Relaxed structures: GaO

In GaO, a fraction x of the Ga atoms was replaced by Al. Every composition used one cell of 8 atoms with 4 of these sites, and the atoms and the lattice relaxed.

GaO (Immm), relaxed in r2SCAN+D3(BJ)-ATM (our DFT code):
{"group": "Immm", "cell": {"a": 3.274, "b": 3.954, "c": 8.204}, "sites": [["Ga", "4i", 0, 0, 0.1472], ["O", "4j", 0, 0.5, 0.2255]]}

AlGa3O4 (C2), relaxed in r2SCAN+D3(BJ)-ATM (our DFT code):
{"group": "C2", "cell": {"a": 5.087, "b": 8.219, "c": 5.09, "beta": 99.89}, "sites": [["Al", "2b", 0, 0.6687, 0.5], ["Ga", "2a", 0, 0.1406, 0], ["Ga", "2a", 0, 0.848, 0], ["Ga", "2b", 0, 0.363, 0.5], ["O", "4c", 0.2438, 0.7223, 0.2652], ["O", "4c", 0.2499, 0.7675, 0.7582]]}

AlGaO2 (Imm2), relaxed in r2SCAN (our DFT code):
{"group": "Imm2", "cell": {"a": 3.392, "b": 3.717, "c": 8.287}, "sites": [["Al", "2a", 0, 0, 0.837], ["Ga", "2a", 0, 0, 0.1403], ["O", "2b", 0, 0.5, 0.2474], ["O", "2b", 0, 0.5, 0.7754]]}

AlGaO2 (Imm2), relaxed in PBEsol (our DFT code):
{"group": "Imm2", "cell": {"a": 3.362, "b": 3.756, "c": 8.294}, "sites": [["Al", "2a", 0, 0, 0.8376], ["Ga", "2a", 0, 0, 0.14], ["O", "2b", 0, 0.5, 0.2439], ["O", "2b", 0, 0.5, 0.7785]]}

AlGaO2 (Imm2), relaxed in r2SCAN+D3(BJ)-ATM (our DFT code):
{"group": "Imm2", "cell": {"a": 3.361, "b": 3.731, "c": 8.258}, "sites": [["Al", "2a", 0, 0, 0.8372], ["Ga", "2a", 0, 0, 0.1402], ["O", "2b", 0, 0.5, 0.2451], ["O", "2b", 0, 0.5, 0.7775]]}

AlGaO2 (Imm2), relaxed in LDA (SIESTA):
{"group": "Imm2", "cell": {"a": 3.329, "b": 3.725, "c": 8.245}, "sites": [["Al", "2a", 0, 0, 0.8379], ["Ga", "2a", 0, 0, 0.1386], ["O", "2b", 0, 0.5, 0.2429], ["O", "2b", 0, 0.5, 0.7806]]}

Al3GaO4 (C2), relaxed in r2SCAN+D3(BJ)-ATM (our DFT code):
{"group": "C2", "cell": {"a": 4.98, "b": 8.26, "c": 4.982, "beta": 98.14}, "sites": [["Al", "2a", 0, 0.1666, 0], ["Al", "2b", 0, 0.3369, 0.5], ["Al", "2b", 0, 0.6526, 0.5], ["Ga", "2a", 0, 0.866, 0], ["O", "4c", 0.2447, 0.2658, 0.2616], ["O", "4c", 0.2495, 0.2231, 0.7558]]}

AlO (Immm), relaxed in r2SCAN+D3(BJ)-ATM (our DFT code):
{"group": "Immm", "cell": {"a": 3.228, "b": 3.717, "c": 8.275}, "sites": [["Al", "4i", 0, 0, 0.156], ["O", "4j", 0, 0.5, 0.2268]]}

AlO (Immm), relaxed in LDA (SIESTA):
{"group": "Immm", "cell": {"a": 3.155, "b": 3.717, "c": 8.264}, "sites": [["Al", "4i", 0, 0, 0.1544], ["O", "4j", 0, 0.5, 0.2216]]}
